Relaxed structures: ScO2

In ScO2, one Sc atom in 8 was replaced by Mg, Zr or Lu. All runs used one cell of 24 atoms, in which the atoms and the lattice relaxed.

Mg substituting for Sc in ScO2 (C2/m), 1 in 8, relaxed in r2SCAN:
24
Lattice="-0.6027 3.3335 5.8401 -0.6027 -3.3335 5.8401 6.502 -3.3335 -0.0243" pbc="T T T"
Sc 4.286 -1.679 1.266
Mg 1.058 0 1.308
O 3.627 -3.334 2.695
O 0.373 -1.672 2.702
O 5.531 -1.661 3.114
O 2.268 0 3.128
Sc 4.855 -3.334 4.525
Sc 1.594 -1.679 4.556
O 3.666 -1.677 4.96
O 0.393 0 4.976
O 4.882 -3.334 6.665
O 1.655 -1.639 6.672
O 4.855 0 6.661
O 1.655 1.639 6.672
Sc 3.684 -1.655 7.106
Sc 0.456 0 7.12
O 3.012 -3.334 8.548
O -0.23 -1.661 8.542
O 4.928 -1.672 8.954
O 1.674 0 8.983
Sc 4.273 -3.334 10.395
Sc 0.991 -1.655 10.396
O 3.063 -1.657 10.801
O -0.195 0 10.806

Mg substituting for Sc in ScO2 (C2/m), 1 in 8, relaxed in PBEsol:
24
Lattice="-0.5994 3.3193 5.806 -0.5994 -3.3193 5.806 6.4837 -3.3193 -0.0223" pbc="T T T"
Sc 4.273 -1.671 1.256
Mg 1.052 0 1.303
O 3.62 -3.319 2.684
O 0.374 -1.67 2.69
O 5.514 -1.653 3.095
O 2.262 0 3.117
Sc 4.846 -3.319 4.503
Sc 1.594 -1.671 4.532
O 3.657 -1.671 4.93
O 0.393 0 4.944
O 4.87 -3.319 6.63
O 1.654 -1.629 6.636
O 4.839 0 6.625
O 1.654 1.629 6.636
Sc 3.673 -1.648 7.062
Sc 0.454 0 7.075
O 3.007 -3.319 8.5
O -0.226 -1.65 8.496
O 4.915 -1.666 8.901
O 1.672 0 8.929
Sc 4.264 -3.319 10.335
Sc 0.995 -1.648 10.338
O 3.058 -1.649 10.736
O -0.192 0 10.739

Zr substituting for Sc in ScO2 (C2/m), 1 in 8, spin-polarized, relaxed in r2SCAN:
24
Lattice="-0.6316 3.3832 5.6974 -0.6316 -3.3832 5.6974 6.6753 -3.3832 -0.0413" pbc="T T T"
O 5.666 -3.383 0.803
O 2.322 -1.652 0.812
Sc 4.408 -1.682 1.279
Zr 1.039 0 1.277
O 3.685 -3.383 2.548
O 0.496 -1.686 2.511
O 2.36 0 3.083
O 5.533 -1.699 3.152
Sc 4.992 -3.383 4.368
Sc 1.657 -1.685 4.377
O 3.701 -1.673 4.863
O 0.441 0 4.874
O 5.002 -3.383 6.493
O 1.69 -1.732 6.509
Sc 3.776 -1.701 6.976
Sc 0.41 0 6.993
O 3.063 -3.383 8.248
O -0.135 -1.697 8.208
O 4.901 -1.684 8.85
O 1.717 0 8.779
Sc 4.344 -3.383 10.04
Sc 1.026 -1.698 10.075
O 3.07 -1.711 10.561
O -0.219 0 10.563

Zr substituting for Sc in ScO2 (C2/m), 1 in 8, spin-polarized, relaxed in PBEsol:
24
Lattice="-0.6264 3.3679 5.6567 -0.6264 -3.3679 5.6567 6.653 -3.3679 -0.0374" pbc="T T T"
O 5.644 -3.368 0.802
O 2.317 -1.646 0.812
Sc 4.391 -1.675 1.27
Zr 1.032 0 1.269
O 3.674 -3.368 2.535
O 0.495 -1.678 2.495
O 5.516 -1.692 3.133
O 2.353 0 3.062
Sc 4.983 -3.368 4.34
Sc 1.657 -1.677 4.35
O 3.691 -1.666 4.826
O 0.442 0 4.836
O 4.989 -3.368 6.453
O 1.691 -1.722 6.469
Sc 3.765 -1.693 6.927
Sc 0.408 0 6.941
O 3.058 -3.368 8.193
O -0.131 -1.69 8.151
O 1.715 0 8.715
O 4.889 -1.676 8.79
Sc 4.341 -3.368 9.972
Sc 1.031 -1.69 10.007
O 3.064 -1.702 10.482
O -0.211 0 10.484

Lu substituting for Sc in ScO2 (C2/m), 1 in 8, relaxed in r2SCAN:
24
Lattice="-0.5862 3.3961 5.7568 -0.5862 -3.3961 5.7568 6.5889 -3.3961 0.0027" pbc="T T T"
Sc 4.338 -1.705 1.29
Lu 1.037 0 1.332
O 3.691 -3.396 2.631
O 0.381 -1.754 2.642
O 5.609 -1.686 3.14
O 2.346 0 3.21
Sc 4.956 -3.396 4.465
Sc 1.673 -1.704 4.463
O 3.742 -5.078 4.91
O 3.742 -1.714 4.91
O 0.433 0 4.897
O 4.973 -3.396 6.601
O 1.709 -1.646 6.585
O 4.917 0 6.577
O 1.709 1.646 6.585
Sc 3.752 -1.691 7.046
Sc 0.461 0 7.045
O 3.084 -3.396 8.369
O -0.205 -1.642 8.399
O 5.023 -1.71 8.896
O 1.747 0 8.892
Sc 4.357 -3.396 10.199
Sc 1.086 -1.692 10.22
O -0.148 0 10.647

Lu substituting for Sc in ScO2 (C2/m), 1 in 8, relaxed in PBEsol:
24
Lattice="-0.5818 3.3831 5.7133 -0.5818 -3.3831 5.7133 6.568 -3.3831 0.0056" pbc="T T T"
Sc 4.322 -1.697 1.28
Lu 1.03 0 1.321
O 3.681 -3.383 2.612
O 0.381 -1.75 2.623
O 5.592 -1.679 3.12
O 2.34 0 3.188
Sc 4.946 -3.383 4.435
Sc 1.673 -1.698 4.431
O 3.732 -5.058 4.871
O 3.732 -1.709 4.871
O 0.435 0 4.855
O 1.706 -1.64 6.541
O 4.902 0 6.533
O 1.706 1.64 6.541
O 4.96 -3.383 6.557
Sc 3.74 -1.686 6.994
Sc 0.46 0 6.99
O 3.081 -3.383 8.308
O -0.201 -1.634 8.337
O 5.01 -1.704 8.833
O 1.745 0 8.826
Sc 4.35 -3.383 10.127
Sc 1.091 -1.685 10.145
O -0.144 0 10.561
